Relaxed structures: ScMnRhPt

In ScMnRhPt, every Rh atom was replaced by Ni or Cu. Each began in the structure of ScMnRhPt, and the atoms and the lattice relaxed within its symmetry.

ScMnRhPt (F-43m), spin-polarized, relaxed in PBEsol (our DFT code):
{"group": "F-43m", "cell": {"a": 6.253}, "sites": [["Mn", "4b", 0, 0, 0.5], ["Pt", "4d", 0.25, 0.25, 0.75], ["Rh", "4c", 0.25, 0.25, 0.25], ["Sc", "4a", 0, 0, 0]]}

ScMnRhPt (F-43m), spin-polarized, relaxed in LDA (VASP):
{"group": "F-43m", "cell": {"a": 6.193}, "sites": [["Mn", "4b", 0, 0, 0.5], ["Pt", "4d", 0.25, 0.25, 0.75], ["Rh", "4c", 0.25, 0.25, 0.25], ["Sc", "4a", 0, 0, 0]]}

ScMnRhPt (F-43m), spin-polarized, relaxed in rMS-RPBEl (VASP):
{"group": "F-43m", "cell": {"a": 6.332}, "sites": [["Mn", "4b", 0, 0, 0.5], ["Pt", "4d", 0.25, 0.25, 0.75], ["Rh", "4c", 0.25, 0.25, 0.25], ["Sc", "4a", 0, 0, 0]]}

ScMnRhPt (F-43m), spin-polarized, relaxed in MS2 (VASP):
{"group": "F-43m", "cell": {"a": 6.293}, "sites": [["Mn", "4b", 0, 0, 0.5], ["Pt", "4d", 0.25, 0.25, 0.75], ["Rh", "4c", 0.25, 0.25, 0.25], ["Sc", "4a", 0, 0, 0]]}

ScMnRhPt (F-43m), spin-polarized, relaxed in HSE06 (our DFT code):
{"group": "F-43m", "cell": {"a": 6.339}, "sites": [["Mn", "4b", 0, 0, 0.5], ["Pt", "4d", 0.25, 0.25, 0.75], ["Rh", "4c", 0.25, 0.25, 0.25], ["Sc", "4a", 0, 0, 0]]}

ScMnRhPt (F-43m), spin-polarized, relaxed in HISS (our DFT code):
{"group": "F-43m", "cell": {"a": 6.343}, "sites": [["Mn", "4b", 0, 0, 0.5], ["Pt", "4d", 0.25, 0.25, 0.75], ["Rh", "4c", 0.25, 0.25, 0.25], ["Sc", "4a", 0, 0, 0]]}

ScMnNiPt (F-43m), spin-polarized, unstable to distortion according to a learned potential, relaxed in PBEsol (our DFT code):
{"group": "F-43m", "cell": {"a": 6.183}, "sites": [["Mn", "4b", 0, 0, 0.5], ["Ni", "4c", 0.25, 0.25, 0.25], ["Pt", "4d", 0.25, 0.25, 0.75], ["Sc", "4a", 0, 0, 0]]}

ScMnNiPt (F-43m), spin-polarized, unstable to distortion according to a learned potential, relaxed in LDA (VASP):
{"group": "F-43m", "cell": {"a": 6.112}, "sites": [["Mn", "4b", 0, 0, 0.5], ["Ni", "4c", 0.25, 0.25, 0.25], ["Pt", "4d", 0.25, 0.25, 0.75], ["Sc", "4a", 0, 0, 0]]}

ScMnNiPt (F-43m), spin-polarized, unstable to distortion according to a learned potential, relaxed in rMS-RPBEl (VASP):
{"group": "F-43m", "cell": {"a": 6.272}, "sites": [["Mn", "4b", 0, 0, 0.5], ["Ni", "4c", 0.25, 0.25, 0.25], ["Pt", "4d", 0.25, 0.25, 0.75], ["Sc", "4a", 0, 0, 0]]}

ScMnNiPt (F-43m), spin-polarized, unstable to distortion according to a learned potential, relaxed in MS2 (VASP):
{"group": "F-43m", "cell": {"a": 6.233}, "sites": [["Mn", "4b", 0, 0, 0.5], ["Ni", "4c", 0.25, 0.25, 0.25], ["Pt", "4d", 0.25, 0.25, 0.75], ["Sc", "4a", 0, 0, 0]]}

ScMnNiPt (F-43m), spin-polarized, unstable to distortion according to a learned potential, relaxed in HSE06 (our DFT code):
{"group": "F-43m", "cell": {"a": 6.32}, "sites": [["Mn", "4b", 0, 0, 0.5], ["Ni", "4c", 0.25, 0.25, 0.25], ["Pt", "4d", 0.25, 0.25, 0.75], ["Sc", "4a", 0, 0, 0]]}

ScMnNiPt (F-43m), spin-polarized, unstable to distortion according to a learned potential, relaxed in HISS (our DFT code):
{"group": "F-43m", "cell": {"a": 6.326}, "sites": [["Mn", "4b", 0, 0, 0.5], ["Ni", "4c", 0.25, 0.25, 0.25], ["Pt", "4d", 0.25, 0.25, 0.75], ["Sc", "4a", 0, 0, 0]]}

ScMnCuPt (F-43m), spin-polarized, unstable to distortion according to a learned potential, relaxed in PBEsol (our DFT code):
{"group": "F-43m", "cell": {"a": 6.251}, "sites": [["Cu", "4c", 0.25, 0.25, 0.25], ["Mn", "4b", 0, 0, 0.5], ["Pt", "4d", 0.25, 0.25, 0.75], ["Sc", "4a", 0, 0, 0]]}

ScMnCuPt (F-43m), spin-polarized, unstable to distortion according to a learned potential, relaxed in LDA (VASP):
{"group": "F-43m", "cell": {"a": 6.176}, "sites": [["Cu", "4c", 0.25, 0.25, 0.25], ["Mn", "4b", 0, 0, 0.5], ["Pt", "4d", 0.25, 0.25, 0.75], ["Sc", "4a", 0, 0, 0]]}

ScMnCuPt (F-43m), spin-polarized, unstable to distortion according to a learned potential, relaxed in rMS-RPBEl (VASP):
{"group": "F-43m", "cell": {"a": 6.343}, "sites": [["Cu", "4c", 0.25, 0.25, 0.25], ["Mn", "4b", 0, 0, 0.5], ["Pt", "4d", 0.25, 0.25, 0.75], ["Sc", "4a", 0, 0, 0]]}

ScMnCuPt (F-43m), spin-polarized, unstable to distortion according to a learned potential, relaxed in MS2 (VASP):
{"group": "F-43m", "cell": {"a": 6.289}, "sites": [["Cu", "4c", 0.25, 0.25, 0.25], ["Mn", "4b", 0, 0, 0.5], ["Pt", "4d", 0.25, 0.25, 0.75], ["Sc", "4a", 0, 0, 0]]}

ScMnCuPt (F-43m), spin-polarized, unstable to distortion according to a learned potential, relaxed in HSE06 (our DFT code):
{"group": "F-43m", "cell": {"a": 6.385}, "sites": [["Cu", "4c", 0.25, 0.25, 0.25], ["Mn", "4b", 0, 0, 0.5], ["Pt", "4d", 0.25, 0.25, 0.75], ["Sc", "4a", 0, 0, 0]]}

ScMnCuPt (F-43m), spin-polarized, unstable to distortion according to a learned potential, relaxed in HISS (our DFT code):
{"group": "F-43m", "cell": {"a": 6.393}, "sites": [["Cu", "4c", 0.25, 0.25, 0.25], ["Mn", "4b", 0, 0, 0.5], ["Pt", "4d", 0.25, 0.25, 0.75], ["Sc", "4a", 0, 0, 0]]}

ScMnNiPt (F-43m), held on the lattice of ScMnRhPt, spin-polarized, relaxed in r2SCAN (our DFT code):
{"group": "F-43m", "cell": {"a": 6.319}, "sites": [["Mn", "4b", 0, 0, 0.5], ["Ni", "4c", 0.25, 0.25, 0.25], ["Pt", "4d", 0.25, 0.25, 0.75], ["Sc", "4a", 0, 0, 0]]}

ScMnNiPt (F-43m), held on the lattice of ScMnRhPt, spin-polarized, relaxed in PBEsol (our DFT code):
{"group": "F-43m", "cell": {"a": 6.253}, "sites": [["Mn", "4b", 0, 0, 0.5], ["Ni", "4c", 0.25, 0.25, 0.25], ["Pt", "4d", 0.25, 0.25, 0.75], ["Sc", "4a", 0, 0, 0]]}

ScMnNiPt (F-43m), held on the lattice of ScMnRhPt, spin-polarized, relaxed in LDA (VASP):
{"group": "F-43m", "cell": {"a": 6.193}, "sites": [["Mn", "4b", 0, 0, 0.5], ["Ni", "4c", 0.25, 0.25, 0.25], ["Pt", "4d", 0.25, 0.25, 0.75], ["Sc", "4a", 0, 0, 0]]}

ScMnNiPt (F-43m), held on the lattice of ScMnRhPt, spin-polarized, relaxed in rMS-RPBEl (VASP):
{"group": "F-43m", "cell": {"a": 6.331}, "sites": [["Mn", "4b", 0, 0, 0.5], ["Ni", "4c", 0.25, 0.25, 0.25], ["Pt", "4d", 0.25, 0.25, 0.75], ["Sc", "4a", 0, 0, 0]]}

ScMnNiPt (F-43m), held on the lattice of ScMnRhPt, spin-polarized, relaxed in MS2 (VASP):
{"group": "F-43m", "cell": {"a": 6.293}, "sites": [["Mn", "4b", 0, 0, 0.5], ["Ni", "4c", 0.25, 0.25, 0.25], ["Pt", "4d", 0.25, 0.25, 0.75], ["Sc", "4a", 0, 0, 0]]}

ScMnNiPt (F-43m), held on the lattice of ScMnRhPt, spin-polarized, relaxed in HSE06 (our DFT code):
{"group": "F-43m", "cell": {"a": 6.339}, "sites": [["Mn", "4b", 0, 0, 0.5], ["Ni", "4c", 0.25, 0.25, 0.25], ["Pt", "4d", 0.25, 0.25, 0.75], ["Sc", "4a", 0, 0, 0]]}

ScMnNiPt (F-43m), held on the lattice of ScMnRhPt, spin-polarized, relaxed in HISS (our DFT code):
{"group": "F-43m", "cell": {"a": 6.343}, "sites": [["Mn", "4b", 0, 0, 0.5], ["Ni", "4c", 0.25, 0.25, 0.25], ["Pt", "4d", 0.25, 0.25, 0.75], ["Sc", "4a", 0, 0, 0]]}
